Relaxed structures: K5H4F

In K5H4F, every F atom was replaced by Cl or Br. Each began in the structure of K5H4F, and the atoms and the lattice relaxed within its symmetry.

K5H4F (R-3m), relaxed in r2SCAN (VASP):
{"group": "R-3m", "cell": {"a": 3.937, "c": 48.218}, "sites": [["F", "3b", 0, 0, 0.5], ["H", "6c", 0, 0, 0.1023], ["H", "6c", 0, 0, 0.2992], ["K", "3a", 0, 0, 0], ["K", "6c", 0, 0, 0.1972], ["K", "6c", 0, 0, 0.4015]]}

K5H4F (R-3m), relaxed in PBEsol (VASP):
{"group": "R-3m", "cell": {"a": 3.909, "c": 47.939}, "sites": [["F", "3b", 0, 0, 0.5], ["H", "6c", 0, 0, 0.1019], ["H", "6c", 0, 0, 0.2994], ["K", "3a", 0, 0, 0], ["K", "6c", 0, 0, 0.1976], ["K", "6c", 0, 0, 0.4013]]}

K5H4F (R-3m), relaxed in LDA (Quantum ESPRESSO):
{"group": "R-3m", "cell": {"a": 3.796, "c": 46.525}, "sites": [["F", "3b", 0, 0, 0.5], ["H", "6c", 0, 0, 0.1022], ["H", "6c", 0, 0, 0.2993], ["K", "3a", 0, 0, 0], ["K", "6c", 0, 0, 0.1972], ["K", "6c", 0, 0, 0.4015]]}

K5H4F (R-3m), relaxed in vdW-DF3-opt2 (Quantum ESPRESSO):
{"group": "R-3m", "cell": {"a": 3.911, "c": 47.905}, "sites": [["F", "3b", 0, 0, 0.5], ["H", "6c", 0, 0, 0.102], ["H", "6c", 0, 0, 0.2993], ["K", "3a", 0, 0, 0], ["K", "6c", 0, 0, 0.1975], ["K", "6c", 0, 0, 0.4013]]}

K5H4F (R-3m), relaxed in TPSS (VASP):
{"group": "R-3m", "cell": {"a": 3.973, "c": 48.759}, "sites": [["F", "3b", 0, 0, 0.5], ["H", "6c", 0, 0, 0.1015], ["H", "6c", 0, 0, 0.2995], ["K", "3a", 0, 0, 0], ["K", "6c", 0, 0, 0.1981], ["K", "6c", 0, 0, 0.401]]}

K5H4F (R-3m), relaxed in vdW-DF (SIESTA):
{"group": "R-3m", "cell": {"a": 4.019, "c": 49.246}, "sites": [["F", "3b", 0, 0, 0.5], ["H", "6c", 0, 0, 0.1016], ["H", "6c", 0, 0, 0.2994], ["K", "3a", 0, 0, 0], ["K", "6c", 0, 0, 0.198], ["K", "6c", 0, 0, 0.4011]]}

K5H4Cl (R-3m), relaxed in PBEsol (VASP):
{"group": "R-3m", "cell": {"a": 4.067, "c": 49.955}, "sites": [["Cl", "3b", 0, 0, 0.5], ["H", "6c", 0, 0, 0.0957], ["H", "6c", 0, 0, 0.3015], ["K", "3a", 0, 0, 0], ["K", "6c", 0, 0, 0.2056], ["K", "6c", 0, 0, 0.3971]]}

K5H4Cl (R-3m), relaxed in vdW-DF3-opt2 (Quantum ESPRESSO):
{"group": "R-3m", "cell": {"a": 4.063, "c": 49.969}, "sites": [["Cl", "3b", 0, 0, 0.5], ["H", "6c", 0, 0, 0.0957], ["H", "6c", 0, 0, 0.3014], ["K", "3a", 0, 0, 0], ["K", "6c", 0, 0, 0.2057], ["K", "6c", 0, 0, 0.3971]]}

K5H4Cl (R-3m), relaxed in TPSS (VASP):
{"group": "R-3m", "cell": {"a": 4.138, "c": 50.788}, "sites": [["Cl", "3b", 0, 0, 0.5], ["H", "6c", 0, 0, 0.0956], ["H", "6c", 0, 0, 0.3015], ["K", "3a", 0, 0, 0], ["K", "6c", 0, 0, 0.2058], ["K", "6c", 0, 0, 0.397]]}

K5H4Br (R-3m), relaxed in PBEsol (VASP):
{"group": "R-3m", "cell": {"a": 4.113, "c": 50.67}, "sites": [["Br", "3b", 0, 0, 0.5], ["H", "6c", 0, 0, 0.0937], ["H", "6c", 0, 0, 0.3021], ["K", "3a", 0, 0, 0], ["K", "6c", 0, 0, 0.2082], ["K", "6c", 0, 0, 0.3957]]}

K5H4Br (R-3m), relaxed in LDA (Quantum ESPRESSO):
{"group": "R-3m", "cell": {"a": 3.993, "c": 49.127}, "sites": [["Br", "3b", 0, 0, 0.5], ["H", "6c", 0, 0, 0.0934], ["H", "6c", 0, 0, 0.3022], ["K", "3a", 0, 0, 0], ["K", "6c", 0, 0, 0.2087], ["K", "6c", 0, 0, 0.3955]]}

K5H4Br (R-3m), relaxed in vdW-DF3-opt2 (Quantum ESPRESSO):
{"group": "R-3m", "cell": {"a": 4.112, "c": 50.67}, "sites": [["Br", "3b", 0, 0, 0.5], ["H", "6c", 0, 0, 0.0937], ["H", "6c", 0, 0, 0.3021], ["K", "3a", 0, 0, 0], ["K", "6c", 0, 0, 0.2084], ["K", "6c", 0, 0, 0.3957]]}

K5H4Br (R-3m), relaxed in TPSS (VASP):
{"group": "R-3m", "cell": {"a": 4.186, "c": 51.513}, "sites": [["Br", "3b", 0, 0, 0.5], ["H", "6c", 0, 0, 0.0936], ["H", "6c", 0, 0, 0.3021], ["K", "3a", 0, 0, 0], ["K", "6c", 0, 0, 0.2084], ["K", "6c", 0, 0, 0.3956]]}

K5H4Br (R-3m), relaxed in vdW-DF (SIESTA):
{"group": "R-3m", "cell": {"a": 4.239, "c": 52.093}, "sites": [["Br", "3b", 0, 0, 0.5], ["H", "6c", 0, 0, 0.0938], ["H", "6c", 0, 0, 0.3021], ["K", "3a", 0, 0, 0], ["K", "6c", 0, 0, 0.2083], ["K", "6c", 0, 0, 0.3958]]}
